Crystal record: V2SeS (P-6m2)

The starting structure is that of VSe (P6_3/mmc), with half of the Se replaced by S in one ordered arrangement.

How was it computed?
The geometry is from PBEsol (VASP, 500 eV cutoff) under symmetry constraints. Values from the machine-learned potential PET-OMat-S follow a separate relaxation.

Computing times, on virtual CPUs of a shared server
Method | k-points | One run
PBEsol (VASP) | 14×14×6 | not given
r2SCAN (GPAW) | 14×14×6 | 1.7 min on 4 CPUs
PET-OMat-S | n/a | under 1 s on 1 CPU
One run is the wall time to compute the 4-atom cell from scratch, at fixed geometry with those k-points, plus any analysis of its bands, orbitals and charges, which differs between methods.

A machine-learned potential finds that this structure, once disturbed, distorts and gains at least 47 meV per atom. The density of states is a broadened average over interpolated bands, and can be 20% or more from the value at the Fermi level itself. The formation energy's elemental references include the S8 molecule. The Fermi velocity is from interpolated bands, which at times puts it 10 to 20% too low.

What does the calculation predict?
Property | PBEsol | PET-OMat-S
Formation energy (eV/atom) | −0.804 | −0.670
Volume per atom (Å³) | 13.87 | 14.50
Bulk modulus (GPa) | n/a | 105
Density of states at E_F (states/eV per atom) | 0.86 | n/a
Mean Fermi velocity (10⁵ m/s) | 3.1 | n/a

It has no band gap in PBEsol, and the states at the Fermi level are mainly V d.

What is known of its stability?
At 0 K, PET-OMat-S finds it unstable, with imaginary vibration in a supercell of 16 atoms (down to 106i cm⁻¹).

Where are the atoms?
The crystal is hexagonal (P-6m2). Its primitive cell in JSON:
{"lattice_angstrom": [[3.1942, 0.0, 0.0], [-1.5971, 2.7662, 0.0], [0.0, 0.0, 6.2768]], "species": ["S", "V", "V", "Se"], "fractional": [[0.6667, 0.3333, 0.5], [0.0, 0.0, 0.2678], [0.0, 0.0, 0.7322], [0.3333, 0.6667, 0.0]]}